Relaxed structures: ThTe3

Sheets with different numbers of (001) layers were taken from layered ThTe3, stacked as in the bulk. Each sheet stands free in vacuum, and its atoms and in-plane lattice relaxed.

ThTe3 (P21/m), relaxed in r2SCAN+D3(BJ):
{"group": "P2_1/m", "cell": {"a": 6.238, "b": 4.415, "c": 10.502, "beta": 97.75}, "sites": [["Te", "2e", 0.1141, 0.25, 0.3424], ["Te", "2e", 0.235, 0.25, 0.9361], ["Te", "2e", 0.4471, 0.75, 0.6688], ["Th", "2e", 0.2851, 0.75, 0.1584]]}

ThTe3 (P21/m), relaxed in rVV10:
{"group": "P2_1/m", "cell": {"a": 6.302, "b": 4.45, "c": 10.51, "beta": 97.76}, "sites": [["Te", "2e", 0.1124, 0.25, 0.3471], ["Te", "2e", 0.2347, 0.25, 0.9348], ["Te", "2e", 0.4418, 0.75, 0.6674], ["Th", "2e", 0.2848, 0.75, 0.1608]]}

A sheet of ThTe3 (P21/m), 1 layer, relaxed in r2SCAN+D3(BJ):
8
Lattice="4.413 0 0 0 6.2633 0 0 0 20.2288" pbc="T T F"
Te 1.103 0.188 6.602
Te 1.103 2.943 6.602
Th 3.31 1.566 8.465
Te 3.31 4.698 9.45
Te 1.103 1.566 10.779
Th 1.103 4.698 11.764
Te 3.31 3.32 13.627
Te 3.31 6.075 13.627

A sheet of ThTe3 (P21/m), 1 layer, relaxed in rVV10:
8
Lattice="4.4421 0 0 0 6.3191 0 0 0 20.2288" pbc="T T F"
Te 1.111 0.167 6.566
Te 1.111 2.993 6.566
Th 3.332 1.58 8.44
Te 3.332 4.739 9.434
Te 1.111 1.58 10.795
Th 1.111 4.739 11.789
Te 3.332 3.326 13.662
Te 3.332 6.152 13.663

A sheet of ThTe3 (P21/m), 2 layers, relaxed in r2SCAN+D3(BJ):
16
Lattice="4.4136 0 0 0 6.2495 0 0 0 30.6443" pbc="T T F"
Te 1.103 0.188 6.592
Te 1.103 2.942 6.598
Th 3.31 1.562 8.458
Te 3.31 4.689 9.445
Te 1.103 1.561 10.773
Th 1.103 4.692 11.758
Te 3.31 3.268 13.56
Te 3.31 6.021 13.673
Te 1.103 1.639 16.972
Te 1.103 4.391 17.084
Th 3.31 2.967 18.887
Te 3.31 6.099 19.871
Te 1.103 2.97 21.2
Th 1.103 6.097 22.186
Te 3.31 4.717 24.047
Te 3.31 1.222 24.052

A sheet of ThTe3 (P21/m), 2 layers, relaxed in rVV10:
16
Lattice="4.4451 0 0 0 6.3115 0 0 0 30.6443" pbc="T T F"
Te 1.111 0.169 6.557
Te 1.111 2.995 6.56
Th 3.334 1.58 8.43
Te 3.334 4.739 9.426
Te 1.111 1.579 10.786
Th 1.111 4.745 11.779
Te 3.334 3.269 13.574
Te 3.334 6.097 13.723
Te 1.111 1.638 16.921
Te 1.111 4.466 17.07
Th 3.334 2.99 18.865
Te 3.334 6.156 19.858
Te 1.111 2.996 21.219
Th 1.111 6.155 22.214
Te 3.334 1.255 24.087
Te 3.334 4.74 24.084
